Relaxed structures: YCI

In a sheet of YCI, a fraction x of the I atoms was replaced by Br. Every composition used one cell of 12 atoms with 4 of these sites, and the atoms and the in-plane lattice relaxed.

A sheet of Y4C4I3Br, relaxed in PBEsol (GPAW):
12
Lattice="0 -7.0984 0 3.8092 0 0 0 0 19.8709" pbc="T T F"
I 1.905 -5.045 6.425
Br 0 -1.495 6.694
Y 0 -6.199 8.529
Y 1.905 -2.618 8.517
C 0 -4.119 9.564
C 1.905 -0.564 9.579
C 0 -2.977 10.247
C 1.905 -6.525 10.267
Y 1.905 -4.454 11.299
Y 0 -0.912 11.309
I 0 -5.613 13.394
I 1.905 -2.07 13.401

A sheet of Y2C2IBr, relaxed in PBEsol (GPAW):
12
Lattice="0 -7.0233 0 3.7832 0 0 0 0 19.831" pbc="T T F"
I 1.892 -5.011 6.398
Br 0 -1.492 6.664
Y 0 -6.152 8.515
Y 1.892 -2.604 8.496
C 0 -4.079 9.546
C 1.892 -0.561 9.579
C 1.892 -6.457 10.285
C 0 -2.951 10.252
Y 1.892 -4.383 11.316
Y 0 -0.907 11.335
Br 1.892 -2.02 13.167
I 0 -5.524 13.433

A sheet of Y4C4IBr3, relaxed in PBEsol (GPAW):
12
Lattice="0 -6.964 0 3.7552 0 0 0 0 19.7911" pbc="T T F"
Br 1.878 -4.991 6.596
Br 0 -1.501 6.591
Y 0 -6.092 8.45
Y 1.878 -2.605 8.443
C 0 -4.038 9.502
C 1.878 -0.556 9.521
C 1.878 -6.399 10.242
C 0 -2.924 10.23
Y 1.878 -4.337 11.296
Y 0 -0.883 11.306
Br 1.878 -1.988 13.149
I 0 -5.469 13.422

A sheet of YCBr, relaxed in PBEsol (GPAW):
12
Lattice="0 -6.8974 0 3.7253 0 0 0 0 19.7512" pbc="T T F"
Br 1.863 -4.95 6.564
Br 0 -1.501 6.564
Y 0 -6.046 8.429
Y 1.863 -2.598 8.429
C 0 -4.002 9.504
C 1.863 -0.553 9.504
C 1.863 -6.344 10.247
C 0 -2.896 10.247
Y 1.863 -4.3 11.323
Y 0 -0.851 11.323
Br 0 -5.396 13.187
Br 1.863 -1.948 13.187
